Relaxed structures: AgCu2Sn

Hydrostatic pressure was applied to AgCu2Sn. The atoms and the lattice relaxed at each pressure.

AgCu2Sn (R-3m), unstable to distortion according to a learned potential, relaxed in PBEsol (VASP):
{"group": "R-3m", "cell": {"a": 4.445, "c": 21.693}, "sites": [["Ag", "6c", 0, 0, 0.3726], ["Cu", "3a", 0, 0, 0], ["Cu", "3b", 0, 0, 0.5], ["Cu", "6c", 0, 0, 0.1195], ["Sn", "6c", 0, 0, 0.2408]]}

AgCu2Sn (R-3m), at 1.5 GPa, relaxed in r2SCAN (VASP):
{"group": "R-3m", "cell": {"a": 4.456, "c": 21.778}, "sites": [["Ag", "6c", 0, 0, 0.3726], ["Cu", "3a", 0, 0, 0], ["Cu", "3b", 0, 0, 0.5], ["Cu", "6c", 0, 0, 0.1193], ["Sn", "6c", 0, 0, 0.2405]]}

AgCu2Sn (R-3m), at 1.5 GPa, relaxed in PBEsol (VASP):
{"group": "R-3m", "cell": {"a": 4.426, "c": 21.602}, "sites": [["Ag", "6c", 0, 0, 0.3727], ["Cu", "3a", 0, 0, 0], ["Cu", "3b", 0, 0, 0.5], ["Cu", "6c", 0, 0, 0.1196], ["Sn", "6c", 0, 0, 0.2409]]}

AgCu2Sn (R-3m), at 3 GPa, relaxed in r2SCAN (VASP):
{"group": "R-3m", "cell": {"a": 4.438, "c": 21.685}, "sites": [["Ag", "6c", 0, 0, 0.3726], ["Cu", "3a", 0, 0, 0], ["Cu", "3b", 0, 0, 0.5], ["Cu", "6c", 0, 0, 0.1194], ["Sn", "6c", 0, 0, 0.2406]]}

AgCu2Sn (R-3m), at 3 GPa, relaxed in PBEsol (VASP):
{"group": "R-3m", "cell": {"a": 4.409, "c": 21.515}, "sites": [["Ag", "6c", 0, 0, 0.3727], ["Cu", "3a", 0, 0, 0], ["Cu", "3b", 0, 0, 0.5], ["Cu", "6c", 0, 0, 0.1197], ["Sn", "6c", 0, 0, 0.2409]]}

AgCu2Sn (R-3m), at 4.5 GPa, relaxed in r2SCAN (VASP):
{"group": "R-3m", "cell": {"a": 4.421, "c": 21.598}, "sites": [["Ag", "6c", 0, 0, 0.3727], ["Cu", "3a", 0, 0, 0], ["Cu", "3b", 0, 0, 0.5], ["Cu", "6c", 0, 0, 0.1196], ["Sn", "6c", 0, 0, 0.2406]]}

AgCu2Sn (R-3m), at 4.5 GPa, relaxed in PBEsol (VASP):
{"group": "R-3m", "cell": {"a": 4.393, "c": 21.436}, "sites": [["Ag", "6c", 0, 0, 0.3728], ["Cu", "3a", 0, 0, 0], ["Cu", "3b", 0, 0, 0.5], ["Cu", "6c", 0, 0, 0.1198], ["Sn", "6c", 0, 0, 0.241]]}
